Crystal record: CdLaSn (P63/mmc)

CdLaSn was derived from MgLaSn (P63/mmc) by replacing Mg by Cd.

How was it computed?
Our DFT code relaxed the cell in r2SCAN, with our DFT code's soft PAW datasets, plane waves to 500 eV, Gaussian smearing of 0.1 eV. A copy was also relaxed with the hybrid HSE06 (our DFT code).

Computing times, on virtual CPUs of a shared AMD EPYC server
Method | k-points | One run
r2SCAN (our DFT code) | 9×9×5 | 37 s on 1 CPU
OFR2 (VASP) | 9×9×5 | not given
r2SCAN+SOC (our DFT code) | 9×9×5 | 55 s on 1 CPU
HSE06 (our DFT code) | 7×7×4 | 29 s on 4 CPUs
One run is the wall time to compute the 6-atom cell from scratch, at fixed geometry with those k-points, plus any analysis of its bands, orbitals and charges, which differs between methods.

A machine-learned potential finds that this structure, once disturbed, distorts and gains at least 18 meV per atom. The plasma energy is the unscreened one, from the bands' slopes on the Fermi surface, which was sampled on a fine grid of its own, and not on the k-mesh. It is not the plasmon's energy, which is shifted by transitions between bands. Among metals that have been measured, Drude fits to optical data mostly come within 10% of such values for simple and noble metals. They are up to about 40% lower for transition metals and their compounds, and lower still for strongly correlated ones. The mean over directions is a root mean square. The product ρλ of resistivity and mean free path follows from the Fermi surface alone, which was sampled on a fine grid of its own, and not on the k-mesh. It assumes one mean free path λ for all electrons, and gives neither ρ nor λ by itself. The smaller it is, the less resistivity a thin film's or wire's surfaces add. As a guide to real films it is rough: among metals that have been measured, fits to resistivity against thickness match it for some, and are larger for most, at times tenfold. The mean over directions is a harmonic one, and can be far from the value in any one direction: here the values in the basal plane and along c differ by a factor of up to 2.1. HSE06 tends to make a metal's bands too wide and its moments too large, so a GGA is often nearer to measurement.

Where are the atoms?
data_CdLaSn
_symmetry_space_group_name_H-M 'P63/mmc'
_symmetry_Int_Tables_number 194
_cell_length_a 4.901
_cell_length_b 4.901
_cell_length_c 8.087
_cell_angle_alpha 90
_cell_angle_beta 90
_cell_angle_gamma 120
loop_
_atom_site_label
_atom_site_fract_x
_atom_site_fract_y
_atom_site_fract_z
Cd1 0.3333 0.6667 0.25
Sn1 0.6667 0.3333 0.25
La1 0 0 0

What is known of its stability?
At 0 K, PBEsol in our DFT code finds no imaginary vibration at the zone centre, though the machine-learned potential SevenNet-0 finds it unstable, with imaginary vibration at the zone centre (down to 50i cm⁻¹).

What does the calculation predict?
Method | Formation energy (eV/atom) | Volume per atom (Å³) | Drude plasma energy (mean over directions), in eV | Resistivity times mean free path, ρλ (mean over directions), in 10⁻¹⁶ Ω m²
r2SCAN | −0.657 | 28.04 | 3.25 | 20.9
HSE06 | −0.676 | 27.74 | n/a | n/a

It has no band gap in r2SCAN. It has none in HSE06 either.